Computed properties of W2SeTe3 (P2/m)

The starting structure is that of WTe2 (P6_3/mmc), with 1/4 of the Te replaced by Se in one ordered arrangement.

How was it computed?
The geometry is from r2SCAN+rVV10 (our DFT code, 500 eV cutoff) under symmetry constraints. Single-point runs followed with the hybrid HSE06 (our DFT code) and TASK (VASP). Values from rVV10 (our DFT code) follow a separate relaxation.

Computing times, on virtual CPUs of a shared Intel Xeon server
Method | k-points | One run
r2SCAN+rVV10 (our DFT code) | 4×7×2 | 82 s on 2 CPUs
r2SCAN+rVV10 (VASP) | 4×7×2 | not given
rVV10 (our DFT code) | 4×7×2 | 92 s on 1 CPU
r2SCAN (our DFT code) | 4×7×2 | 76 s on 1 CPU
TASK (VASP) | 4×7×2 | not given
HSE06 (our DFT code) | 3×5×1 | 69 s on 2 CPUs
One run is the wall time to compute the 12-atom cell from scratch, at fixed geometry with those k-points, plus any analysis of its bands, orbitals and charges, which differs between methods. Semilocal runs correct the energies, forces and stresses of HSE06 (our DFT code) for a coarse k-mesh, and a single run's time leaves them out.

Spin-orbit coupling is left out of the properties listed below, though the crystal holds Te and W. TASK is a meta-GGA for band gaps, whose exchange depends strongly on the kinetic energy density, with LDA correlation. The HSE06 k-mesh is coarse, which can put its gap about 0.05 eV off.

What does the calculation predict?
Property | r2SCAN+rVV10 | HSE06 | rVV10 | TASK
Band gap (eV) | 0.89 | 1.21 | 0.70 | 1.11
Formation energy (eV/atom) | −0.200 | n/a | −0.080 | n/a
Volume per atom (Å³) | 24.46 | n/a | 25.32 | n/a
Bulk modulus (GPa) | n/a | n/a | 43 | n/a
Harmonic-mean electron mass (m_e) | 0.478 | 0.452 | 0.492 | 0.560
Harmonic-mean hole mass (m_e) | 1.40 | 1.20 | 1.48 | 1.26

In r2SCAN+rVV10 the gap is indirect; the valence edge is mainly W d; the conduction edge is mainly W d.

What is known of its stability?
At 0 K, rVV10 finds no imaginary vibration at the zone centre.

Where are the atoms?
The crystal is monoclinic (P2/m). Its primitive cell in POSCAR format:
W2SeTe3
1.0
6.0161 0 -0.0493
0 3.4775 0
-0.1189 0 14.0306
Se Te W
2 6 4
Direct
0.3182 0 0.6297
0.6818 0 0.3703
0.3264 0 0.8763
0.171 0.5 0.1283
0.1823 0.5 0.3858
0.829 0.5 0.8717
0.6736 0 0.1237
0.8177 0.5 0.6142
0.3504 0 0.2563
0.1625 0.5 0.7436
0.8375 0.5 0.2564
0.6496 0 0.7437